Computed properties of WVCSi (Pmm2)

This crystal was built from WMoCSi (Pmm2; itself made from WMoC2 by substitution) by replacing Mo by V.

Our DFT code relaxed the cell in r2SCAN, with our DFT code's soft PAW datasets, plane waves to 500 eV, Gaussian smearing of 0.1 eV. A copy was also relaxed with PBEsol (our DFT code).

Computing times, on virtual CPUs of a shared AMD EPYC server
Method | k-points | One run
r2SCAN (our DFT code) | 14×13×7 | 40 s on 1 CPU
r2SCAN (VASP) | 14×13×7 | not given
PBEsol (our DFT code) | 14×13×7 | 38 s on 1 CPU
r2SCAN+SOC (VASP) | 14×13×7 | not given
MS0 (VASP) | 14×13×7 | not given
HSE06 (our DFT code) | 11×11×6 | 81 s on 2 CPUs
RPA@r2SCAN (VASP) | n/a | not given
PBEsol+DMFT (w2dynamics) | 18×16×8 | not given
One run is the wall time to compute the 4-atom cell from scratch, at fixed geometry with those k-points, plus any analysis of its bands, orbitals and charges, which differs between methods. The RPA's time for a cell covers about twenty starts of its program, on the primitive cell and several k-meshes, which count as one run. DMFT's k-points and times are for primitive cells, which can have fewer atoms, and one run covers its bands and all the iterations of its loop.

The formation energy's elemental references include diamond-cubic C. The plasma energy is the unscreened one, from the bands' slopes on the Fermi surface, which was sampled on a fine grid of its own, and not on the k-mesh. It is not the plasmon's energy, which is shifted by transitions between bands. Among metals that have been measured, Drude fits to optical data mostly come within 10% of such values for simple and noble metals. They are up to about 40% lower for transition metals and their compounds, and lower still for strongly correlated ones. The mean over directions is a root mean square. Spin-orbit coupling can matter with W: in tests on metals with 5d elements, it lowered the plasma energy by 5% typically and 17% at most. The product ρλ of resistivity and mean free path follows from the Fermi surface alone, which was sampled on a fine grid of its own, and not on the k-mesh. It assumes one mean free path λ for all electrons, and gives neither ρ nor λ by itself. The smaller it is, the less resistivity a thin film's or wire's surfaces add. As a guide to real films it is rough: among metals that have been measured, fits to resistivity against thickness match it for some, and are larger for most, at times tenfold. The mean over directions is a harmonic one. Spin-orbit coupling can matter with W: in tests on W and Pt, it raised ρλ by 10 to 25%.

data_WVCSi
_symmetry_space_group_name_H-M 'Pmm2'
_symmetry_Int_Tables_number 25
_cell_length_a 2.784
_cell_length_b 2.855
_cell_length_c 6.274
_cell_angle_alpha 90
_cell_angle_beta 90
_cell_angle_gamma 90
loop_
_atom_site_label
_atom_site_fract_x
_atom_site_fract_y
_atom_site_fract_z
C1 0 0.5 0.489
Si1 0 0 0.978
V1 0.5 0.5 0.244
W1 0.5 0 0.6223

At 0 K, PBEsol finds no imaginary vibration in a supercell of 128 atoms. The RPA's numerical error is about 5 meV per atom in a crystal with a clear gap and 15 in one without, or at times three times that, so it doesn't resolve smaller differences. In RPA@r2SCAN (VASP), at the r2SCAN geometry, this crystal's formation energy from the elements is −0.039 eV/atom.

Formation energy (eV/atom): r2SCAN gives −0.079, PBEsol gives −0.124
Volume per atom (Å³): r2SCAN gives 12.46, PBEsol gives 12.28
Drude plasma energy (mean over directions), in eV: r2SCAN gives 3.44, PBEsol gives 3.47
Resistivity times mean free path, ρλ (mean over directions), in 10⁻¹⁶ Ω m²: r2SCAN gives 15.5, PBEsol gives 14.7

It has no band gap in r2SCAN, and the states at the Fermi level are mainly V d and W d. It has none in HSE06 either. MS0 in the program VASP disagrees on the formation energy, giving 0.074 eV/atom. Dynamical mean-field theory (PBEsol+DMFT in w2dynamics; U = 4.9 eV and J = 0.64 eV on V d) describes the paramagnet at 600 K. Such results depend on U and J. The paramagnet is a Fermi liquid. It has a mass enhancement of 1.2 and no large unscreened d moment.